Relaxed structures: ZrNbNO3

One point defect at a time was put into ZrNbNO3: N vacancy; O vacancy (next to 2 Nb and 1 Zr); O vacancy (next to 1 Nb and 2 Zr). The perfect cell has 24 atoms. Its lattice was held, and the atoms relaxed.

A neutral N vacancy in ZrNbNO3 (P21), 24-atom cell, spin-polarized, relaxed in HSE06:
23
Lattice="4.2199 0 5.2255 -5.0617 5.09 -0.0087 -5.0617 -5.09 -0.0087" pbc="T T T"
Nb -6.469 0.269 0.108
Nb -1.487 0.269 0.169
O -4.849 -0.963 0.556
O -4.857 4.063 0.557
N -2.956 1.382 1.055
O -2.52 -1.325 1.433
O -7.582 -1.172 1.411
O -5.829 0.843 2.01
O -0.721 0.816 2.045
Zr -4.069 -0.215 2.391
Zr 0.985 -0.23 2.466
Zr -1.832 -2.722 2.808
Zr -1.886 2.375 2.791
O -5.232 -1.692 3.184
O -0.133 -1.727 3.204
O 1.66 1.322 3.711
O -3.416 1.28 3.856
N -2.946 -1.202 4.132
N 2.143 -1.166 4.145
O -1.018 1.539 4.642
O -1.019 -3.629 4.699
Nb 0.69 -2.31 5.036
Nb 0.66 2.855 5.034

A neutral N vacancy in ZrNbNO3 (P21), 24-atom cell, spin-polarized, relaxed in PBEsol:
23
Lattice="4.1979 0 5.2079 -5.0451 5.0969 -0.0008 -5.0451 -5.0969 -0.0008" pbc="T T T"
Nb -6.481 0.276 0.143
Nb -1.482 0.29 0.179
O -4.815 -0.952 0.522
O -4.834 4.116 0.536
N -2.97 1.376 1.087
O -2.495 -1.318 1.415
O -7.541 -1.189 1.406
O -5.838 0.802 2.045
O -0.722 0.805 2.056
Zr -4.039 -0.213 2.407
Zr 0.995 -0.239 2.447
Zr -1.848 -2.731 2.801
Zr -1.9 2.364 2.797
O -5.216 -1.715 3.149
O -0.115 -1.761 3.165
O 1.649 1.3 3.725
O -3.442 1.277 3.879
N -2.931 -1.209 4.104
N 2.133 -1.192 4.124
O -1.017 1.561 4.647
O -1.016 -3.567 4.727
Nb 0.682 -2.273 5.026
Nb 0.639 2.848 5.01

A neutral N vacancy in ZrNbNO3 (P21), 24-atom cell, spin-polarized, relaxed in r2SCAN:
23
Lattice="4.2348 0 5.2566 -5.0746 5.112 -0.0128 -5.0746 -5.112 -0.0128" pbc="T T T"
Nb -6.495 0.274 0.105
Nb -1.489 0.274 0.17
O -4.855 -0.972 0.549
O -4.872 4.083 0.557
N -2.969 1.389 1.064
O -2.521 -1.327 1.44
O -7.594 -1.171 1.417
O -5.845 0.844 2.016
O -0.72 0.821 2.056
Zr -4.076 -0.214 2.407
Zr 0.989 -0.232 2.482
Zr -1.838 -2.735 2.818
Zr -1.892 2.384 2.801
O -5.249 -1.696 3.189
O -0.128 -1.74 3.218
O 1.669 1.321 3.731
O -3.431 1.286 3.874
N -2.948 -1.209 4.149
N 2.15 -1.183 4.174
O -1.01 -3.631 4.726
O -1.007 1.539 4.656
Nb 0.699 -2.312 5.07
Nb 0.661 2.862 5.06

A neutral O vacancy (next to 2 Nb and 1 Zr) in ZrNbNO3 (P21), 24-atom cell, relaxed in HSE06:
23
Lattice="4.2199 0 5.2255 -5.0617 5.09 -0.0087 -5.0617 -5.09 -0.0087" pbc="T T T"
Nb -6.566 0.291 0.169
Nb -1.565 0.278 0.164
O -4.879 -1.049 0.544
O -4.842 4.099 0.505
N -2.978 -3.746 1.042
N -2.97 1.367 1.057
O -7.571 -1.243 1.432
O -2.501 -1.238 1.458
O -0.674 0.86 1.98
O -5.781 0.805 2.052
Zr -4.049 -0.206 2.435
Zr 1.026 -0.185 2.417
Zr -1.852 -2.728 2.773
Zr -1.863 2.342 2.783
O -5.184 -1.755 3.181
O -0.141 -1.749 3.194
O -3.401 1.298 3.774
O 1.767 1.289 3.808
N 2.109 -1.184 4.149
N -2.951 -1.182 4.161
O -1.036 1.508 4.669
Nb 0.647 -2.245 5.038
Nb 0.644 2.852 5.046

A neutral O vacancy (next to 2 Nb and 1 Zr) in ZrNbNO3 (P21), 24-atom cell, relaxed in PBEsol:
23
Lattice="4.1979 0 5.2079 -5.0451 5.0969 -0.0008 -5.0451 -5.0969 -0.0008" pbc="T T T"
Nb -6.548 0.29 0.183
Nb -1.567 0.262 0.186
O -4.863 -1.03 0.532
O -4.818 4.154 0.479
N -3.001 -3.744 1.066
N -2.988 1.366 1.089
O -7.529 -1.248 1.423
O -2.471 -1.237 1.432
O -0.689 0.842 2.004
O -5.78 0.791 2.085
Zr -4.033 -0.207 2.433
Zr 1.036 -0.186 2.409
Zr -1.87 -2.728 2.768
Zr -1.878 2.34 2.786
O -5.161 -1.776 3.155
O -0.141 -1.76 3.161
O -3.425 1.294 3.796
O 1.749 1.286 3.824
N -2.916 -1.192 4.132
N 2.125 -1.193 4.119
O -1.041 1.542 4.684
Nb 0.649 -2.244 5.019
Nb 0.637 2.854 5.03

A neutral O vacancy (next to 2 Nb and 1 Zr) in ZrNbNO3 (P21), 24-atom cell, relaxed in r2SCAN:
23
Lattice="4.2348 0 5.2566 -5.0746 5.112 -0.0128 -5.0746 -5.112 -0.0128" pbc="T T T"
Nb -6.58 0.287 0.163
Nb -1.571 0.271 0.164
O -4.895 -1.052 0.544
O -4.856 4.124 0.502
N -2.992 -3.761 1.048
N -2.986 1.371 1.065
O -7.585 -1.248 1.435
O -2.498 -1.239 1.462
O -0.674 0.866 1.994
O -5.795 0.81 2.067
Zr -4.058 -0.205 2.447
Zr 1.033 -0.184 2.435
Zr -1.858 -2.735 2.781
Zr -1.869 2.352 2.793
O -5.195 -1.763 3.188
O -0.141 -1.753 3.205
O -3.415 1.303 3.791
O 1.776 1.294 3.831
N -2.947 -1.191 4.178
N 2.128 -1.193 4.171
O -1.031 1.516 4.692
Nb 0.655 -2.257 5.065
Nb 0.647 2.86 5.075

A neutral O vacancy (next to 1 Nb and 2 Zr) in ZrNbNO3 (P21), 24-atom cell, relaxed in HSE06:
23
Lattice="4.2199 0 5.2255 -5.0617 5.09 -0.0087 -5.0617 -5.09 -0.0087" pbc="T T T"
Nb -6.603 0.276 0.148
Nb -1.483 0.299 0.182
O -4.869 4.062 0.527
O -4.882 -1.062 0.585
N -2.95 -3.735 1.052
N -2.931 1.317 1.096
O -2.492 -1.256 1.421
O -7.508 -1.229 1.432
O -5.775 0.805 2.027
O -0.627 0.894 2.013
Zr -4.017 -0.165 2.391
Zr 1.049 -0.213 2.432
Zr -1.878 -2.744 2.799
Zr -1.83 2.35 2.807
O -0.173 -1.682 3.211
O -3.387 1.326 3.775
O 1.675 1.272 3.795
N -3.071 -1.165 4.098
N 2.119 -1.199 4.155
O -1.036 1.539 4.65
O -1.035 -3.559 4.659
Nb 0.652 -2.251 5.044
Nb 0.587 2.788 5.064

A neutral O vacancy (next to 1 Nb and 2 Zr) in ZrNbNO3 (P21), 24-atom cell, relaxed in PBEsol:
23
Lattice="4.1979 0 5.2079 -5.0451 5.0969 -0.0008 -5.0451 -5.0969 -0.0008" pbc="T T T"
Nb -6.578 0.279 0.154
Nb -1.471 0.295 0.186
O -4.839 4.097 0.51
O -4.865 -1.025 0.562
N -2.968 -3.735 1.081
N -2.946 1.321 1.136
O -2.465 -1.254 1.399
O -7.464 -1.248 1.413
O -0.63 0.892 2.03
O -5.782 0.777 2.06
Zr -4.006 -0.164 2.375
Zr 1.057 -0.217 2.417
Zr -1.9 -2.742 2.8
Zr -1.861 2.347 2.809
O -0.166 -1.703 3.171
O -3.404 1.316 3.792
O 1.631 1.27 3.81
N -3.051 -1.187 4.07
N -2.907 3.892 4.117
O -1.036 -3.543 4.663
O -1.028 1.571 4.664
Nb 0.642 -2.256 5.03
Nb 0.6 2.779 5.069

A neutral O vacancy (next to 1 Nb and 2 Zr) in ZrNbNO3 (P21), 24-atom cell, relaxed in r2SCAN:
23
Lattice="4.2348 0 5.2566 -5.0746 5.112 -0.0128 -5.0746 -5.112 -0.0128" pbc="T T T"
Nb -6.617 0.275 0.139
Nb -1.482 0.297 0.18
O -4.88 4.086 0.526
O -4.898 -1.062 0.584
N -2.964 -3.749 1.059
N -2.946 1.325 1.107
O -2.491 -1.258 1.428
O -7.523 -1.237 1.431
O -5.792 0.804 2.041
O -0.625 0.902 2.029
Zr -4.027 -0.164 2.4
Zr 1.055 -0.213 2.447
Zr -1.883 -2.753 2.808
Zr -1.84 2.362 2.817
O -0.171 -1.689 3.219
O -3.397 1.329 3.792
O 1.673 1.279 3.815
N -3.073 -1.18 4.114
N 2.138 -1.205 4.175
O -1.029 -3.573 4.68
O -1.026 1.551 4.677
Nb 0.656 -2.264 5.074
Nb 0.597 2.793 5.097
